Cs2Pb2Cl3Br3 (Amm2)

The starting structure is that of CsPbBr3 (Amm2), with half of the Br replaced by Cl in one ordered arrangement.

Method
The geometry is from PBE (Quantum ESPRESSO, 60 Ry cutoff) under symmetry constraints. Single-point runs followed with the hybrid HSE06@PBE (GPAW). Values from the machine-learned potential PET-MAD-S 1.6 follow a separate relaxation.

Computing times, on virtual CPUs of a shared server
Method | k-points | One run
PBE (Quantum ESPRESSO) | 4×3×3 | 2.3 min on 8 CPUs
SCAN (VASP) | 4×3×3 | not given
HSE06@PBE (GPAW) | 2×2×2 | not given
PET-MAD-S 1.6 | n/a | under 1 s on 1 CPU
One run is the wall time to compute the 10-atom cell from scratch, at fixed geometry with those k-points, plus any analysis of its bands, orbitals and charges, which differs between methods.

Spin-orbit coupling is left out of the properties listed below, though the crystal holds Pb. The formation energy's elemental references include the Br2 molecule.

Properties
Property | Method and value
Band gap (eV) | PBE gives 2.05, HSE06@PBE gives 2.71
Formation energy (eV/atom) | PBE gives −1.499, PET-MAD-S 1.6 gives −1.710
Volume per atom (Å³) | PBE gives 39.06, PET-MAD-S 1.6 gives 37.77
Bulk modulus (GPa) | PET-MAD-S 1.6 gives 21
Harmonic-mean electron mass (m_e) | PBE gives 0.256

In PBE the gap is direct; the valence edge is mainly Br p, Cl p and Pb s; the conduction edge is mainly Pb p.

Experiment
A sample of this composition has been made, with a cell that fits Pnma (Mastej et al., 2025).

Stability
At 0 K, PET-MAD-S 1.6 finds no imaginary vibration in a supercell of 80 atoms.

Structure
The crystal is orthorhombic (Amm2). Its primitive cell in extended XYZ format, in Å:
10
Lattice="6.0851 0 0 0 5.7418 5.589 0 -5.7418 5.589" pbc="T T T"
Cl 0 -3.62 5.527
Cl 0 0 3.483
Cl 0 3.62 5.527
Br 3.043 -2.955 8.296
Br 3.043 2.955 8.296
Br 0 0 7.652
Cs 3.043 0 5.458
Cs 3.043 0 10.971
Pb 0 -2.785 2.732
Pb 0 2.785 2.732